Magnetic moments of Cr8GeSi13 (Cm)

The starting structure is that of Re4Si7 (Cm), with Re replaced by Cr, and the Si on one of its sites replaced by Ge.

VASP relaxed the atoms and the lattice in PBE, with PBE PAW potentials (Si, Cr_pv, Ge_d), a 520 eV cutoff, Gaussian smearing of 0.1 eV and 8×3×8 k-points along the computed cell's own vectors. The spins are collinear and spin–orbit coupling is left out, so no moment has an orbital part. An atom's moment is the part within a sphere round it, so the atoms' moments needn't add up to the cell's.

Computing times, on virtual CPUs of a shared Intel Xeon server
Method | k-points | Work | Runs | Total CPU time
PBE (VASP) | 8×3×8 | 1 cell of 22 atoms, relaxed | 4 | 6.5 h
A total includes any relaxation, mostly from another method's geometry, and further runs for band edges, spin states, other properties or references, whose cells and meshes can differ.

The atoms moved far, or the cell changed much in shape, as it relaxed. So its bonds may not be those of the starting structure. The PBE formation energy is against the pure elements, each relaxed by the same method, and has no fitted corrections. In a test on known compounds, such values lay typically 0.05 eV per atom from measured enthalpies, and over 0.18 in one case of ten. It doesn't show whether the crystal is stable against other compounds.

Property | Method and value
Net spin moment of the 22-atom cell | PBE gives 1.52 μB
Formation energy | PBE gives −0.181 eV/atom
Volume | PBE gives 12.89 Å³ per atom

In PBE the state given has parallel spins, and no gap or one of under 0.1 eV. Its spins started with sizes of 3 μB on Cr. The crystal was relaxed from a start with parallel spins. No other order was tried, so the true one is left open. The relaxation kept the symmetry of the atoms and their starting spins. Any distortions of under 0.02 Å were then averaged out.

The crystal is monoclinic, Cm (No. 8), with a = 21.863 Å, b = 3.173 Å, c = 8.178 Å, β = 92.1°. These and the sites are of the conventional cell, and the computed one has 22 atoms.

Element | Site | Position | Spin moment in PBE (μB)
Si | 2a | 0.1654, 0, 0.8801 | 0.00
Si | 2a | 0.3114, 0, 0.7968 | −0.01
Si | 2a | 0.4408, 0, 0.6604 | −0.01
Si | 2a | 0.5659, 0, 0.5135 | −0.01
Si | 2a | 0.6911, 0, 0.3988 | −0.01
Si | 2a | 0.8488, 0, 0.1529 | −0.01
Si | 2a | 0.9990, 0, 0.9992 | −0.01
Si | 2a | 0.1069, 0, 0.2861 | 0.00
Si | 2a | 0.7236, 0, 0.6953 | −0.01
Si | 2a | 0.8507, 0, 0.5670 | −0.01
Si | 2a | 0.9761, 0, 0.4174 | −0.01
Si | 2a | 0.5749, 0, 0.9135 | 0.00
Si | 2a | 0.4241, 0, 0.0785 | −0.01
Cr | 2a | 0.1478, 0, 0.5858 | 0.30
Cr | 2a | 0.2674, 0, 0.5104 | 0.30
Cr | 2a | 0.3903, 0, 0.3614 | 0.35
Cr | 2a | 0.5240, 0, 0.2175 | 0.13
Cr | 2a | 0.6630, 0, 0.1045 | 0.03
Cr | 2a | 0.7555, 0, 0.9799 | 0.11
Cr | 2a | 0.8954, 0, 0.8636 | 0.13
Cr | 2a | 0.0264, 0, 0.7154 | 0.28
Ge | 2a | 0.2595, 0, 0.2155 | −0.01